Relaxed structures: ZrTiS4

In a sheet of ZrTiS4, one Zr atom in 6 was replaced by Nb or Hf. All runs used one cell of 36 atoms, in which the atoms and the in-plane lattice relaxed.

A sheet of ZrTiS4, relaxed in r2SCAN (VASP):
36
Lattice="6.1751 10.6924 0 -12.3502 0 0 0 0 15.9275" pbc="T T F"
S -7.288 1.782 6.525
S -1.113 1.782 6.525
S -7.288 5.346 6.525
S -1.113 5.346 6.525
S -1.113 8.91 6.525
S 5.062 8.91 6.525
S -10.212 0 6.567
S -4.037 0 6.567
S -10.212 3.564 6.567
S -4.037 3.564 6.567
S -4.037 7.128 6.567
S 2.138 7.128 6.567
Zr -6.175 0 7.964
Zr 0 0 7.964
Ti -9.263 1.782 7.964
Ti -3.088 1.782 7.964
Zr -6.175 3.564 7.964
Zr 0 3.564 7.964
Ti -3.088 5.346 7.964
Ti 3.088 5.346 7.964
Zr -6.175 7.128 7.964
Zr 0 7.128 7.964
Ti -3.088 8.91 7.964
Ti 3.088 8.91 7.964
S -8.313 0 9.361
S -2.138 0 9.361
S -11.237 1.782 9.403
S -5.062 1.782 9.403
S -8.313 3.564 9.361
S -2.138 3.564 9.361
S -5.062 5.346 9.403
S 1.113 5.346 9.403
S -2.138 7.128 9.361
S 4.037 7.128 9.361
S -5.062 8.91 9.403
S 1.113 8.91 9.403

A sheet of ZrTiS4, relaxed in PBEsol (VASP):
36
Lattice="6.0713 10.507 0 -12.1427 0 0 0 0 15.9275" pbc="T T F"
S -7.17 1.751 6.509
S -1.098 1.751 6.509
S -7.17 5.254 6.509
S -1.098 5.254 6.509
S -1.098 8.756 6.509
S 4.973 8.756 6.509
S -10.038 0 6.555
S -3.966 0 6.555
S -10.038 3.502 6.555
S -3.966 3.502 6.555
S -3.966 7.005 6.555
S 2.105 7.005 6.555
Zr -6.071 0 7.964
Zr 0 0 7.964
Ti -9.107 1.751 7.964
Ti -3.036 1.751 7.964
Zr -6.071 3.502 7.964
Zr 0 3.502 7.964
Ti -3.036 5.254 7.964
Ti 3.036 5.254 7.964
Zr -6.071 7.005 7.964
Zr 0 7.005 7.964
Ti -3.036 8.756 7.964
Ti 3.036 8.756 7.964
S -8.176 0 9.373
S -2.105 0 9.373
S -11.044 1.751 9.419
S -4.973 1.751 9.419
S -8.176 3.502 9.373
S -2.105 3.502 9.373
S -4.973 5.254 9.419
S 1.098 5.254 9.419
S -2.105 7.005 9.373
S 3.966 7.005 9.373
S -4.973 8.756 9.419
S 1.098 8.756 9.419

Nb substituting for Zr in a sheet of ZrTiS4, 1 in 6, relaxed in r2SCAN (VASP):
36
Lattice="6.1233 10.6104 0 -12.2467 0 0 0 0 15.9275" pbc="T T F"
S -1.061 1.698 6.524
S -7.239 1.766 6.504
S -10.134 3.534 6.549
S -7.219 5.318 6.507
S -1.096 5.293 6.507
S -4.01 7.076 6.549
S -1.115 8.844 6.504
S 5.063 8.913 6.524
S -10.218 0 6.568
S -3.988 0 6.563
S -3.992 3.52 6.562
S 2.131 7.09 6.562
Zr -6.123 0 7.964
Nb 0 0 7.964
Ti -9.188 1.77 7.952
Ti -3.059 1.77 7.975
Zr -6.123 3.538 7.964
Zr 0 3.527 7.964
Ti -3.062 5.305 7.964
Ti 3.062 5.305 7.964
Zr -6.123 7.084 7.964
Zr 0 7.072 7.964
Ti -3.064 8.84 7.952
Ti 3.064 8.84 7.975
S -8.258 0 9.364
S -2.028 0 9.36
S -11.186 1.698 9.404
S -5.008 1.766 9.424
S -8.254 3.52 9.366
S -2.113 3.534 9.378
S -5.027 5.318 9.42
S 1.096 5.293 9.42
S -2.131 7.09 9.366
S 4.01 7.076 9.378
S 1.115 8.844 9.424
S -5.063 8.913 9.404

Nb substituting for Zr in a sheet of ZrTiS4, 1 in 6, relaxed in PBEsol (VASP):
36
Lattice="6.0152 10.4157 0 -12.0304 0 0 0 0 15.9275" pbc="T T F"
S -3.915 0 6.548
S -7.116 1.734 6.486
S -1.049 1.667 6.507
S -9.951 3.47 6.535
S -3.919 3.455 6.547
S -7.096 5.22 6.489
S -1.081 5.196 6.489
S -3.936 6.946 6.535
S 2.096 6.961 6.547
S -1.101 8.681 6.486
S 4.966 8.748 6.507
S -10.034 0 6.555
Zr -6.015 0 7.964
Nb 0 0 7.964
Ti -9.026 1.738 7.953
Ti -3.005 1.738 7.975
Zr -6.015 3.475 7.964
Zr 0 3.459 7.964
Ti -3.008 5.208 7.964
Ti 3.008 5.208 7.964
Zr 0 6.941 7.964
Zr -6.015 6.957 7.964
Ti -3.011 8.678 7.953
Ti 3.011 8.678 7.975
S -8.116 0 9.38
S -1.997 0 9.373
S -10.981 1.667 9.42
S -4.914 1.734 9.442
S -8.111 3.455 9.381
S -2.079 3.47 9.392
S -4.934 5.22 9.439
S 1.081 5.196 9.439
S 3.936 6.946 9.392
S -2.096 6.961 9.381
S -4.966 8.748 9.42
S 1.101 8.681 9.442

Hf substituting for Zr in a sheet of ZrTiS4, 1 in 6, relaxed in r2SCAN (VASP):
36
Lattice="6.1668 10.68 0 -12.3337 0 0 0 0 15.9275" pbc="T T F"
S -7.281 1.779 6.523
S -1.098 1.76 6.53
S -7.277 5.342 6.524
S -1.11 5.338 6.524
S -1.115 8.901 6.523
S 5.068 8.92 6.53
S -10.224 0 6.569
S -4.03 0 6.567
S -10.199 3.56 6.565
S -4.029 3.556 6.567
S -4.032 7.12 6.565
S 2.138 7.124 6.567
Zr -6.167 0 7.964
Hf 0 0 7.964
Ti -9.254 1.777 7.961
Ti -3.08 1.777 7.967
Zr -6.167 3.561 7.964
Zr 0 3.553 7.964
Ti -3.083 5.34 7.964
Ti 3.083 5.34 7.964
Zr -6.167 7.127 7.964
Zr 0 7.119 7.964
Ti -3.087 8.903 7.961
Ti 3.087 8.903 7.967
S -8.304 0 9.36
S -2.11 0 9.358
S -11.235 1.76 9.397
S -5.052 1.779 9.404
S -8.305 3.556 9.361
S -2.134 3.56 9.363
S -5.057 5.342 9.404
S 1.11 5.338 9.404
S -2.138 7.124 9.361
S 4.032 7.12 9.363
S -5.068 8.92 9.397
S 1.115 8.901 9.404

Hf substituting for Zr in a sheet of ZrTiS4, 1 in 6, relaxed in PBEsol (VASP):
36
Lattice="6.0647 10.4973 0 -12.1294 0 0 0 0 15.9275" pbc="T T F"
S -7.164 1.749 6.507
S -1.086 1.732 6.513
S -1.096 5.247 6.508
S -7.16 5.25 6.508
S -1.1 8.748 6.507
S 4.979 8.765 6.513
S -10.048 0 6.557
S -3.961 0 6.555
S -10.027 3.499 6.553
S -3.96 3.495 6.555
S -3.962 6.998 6.553
S 2.105 7.002 6.555
Zr -6.065 0 7.964
Hf 0 0 7.964
Ti -9.1 1.747 7.961
Ti -3.03 1.747 7.966
Zr -6.065 3.5 7.964
Zr 0 3.493 7.964
Ti -3.032 5.249 7.964
Ti 3.032 5.249 7.964
Zr -6.065 7.004 7.964
Zr 0 6.997 7.964
Ti -3.035 8.75 7.961
Ti 3.035 8.75 7.966
S -8.169 0 9.373
S -2.081 0 9.371
S -11.044 1.732 9.415
S -4.965 1.749 9.42
S -8.17 3.495 9.373
S -2.102 3.499 9.374
S 1.096 5.247 9.419
S -4.969 5.25 9.419
S -2.105 7.002 9.373
S 3.962 6.998 9.374
S 1.1 8.748 9.42
S -4.979 8.765 9.415
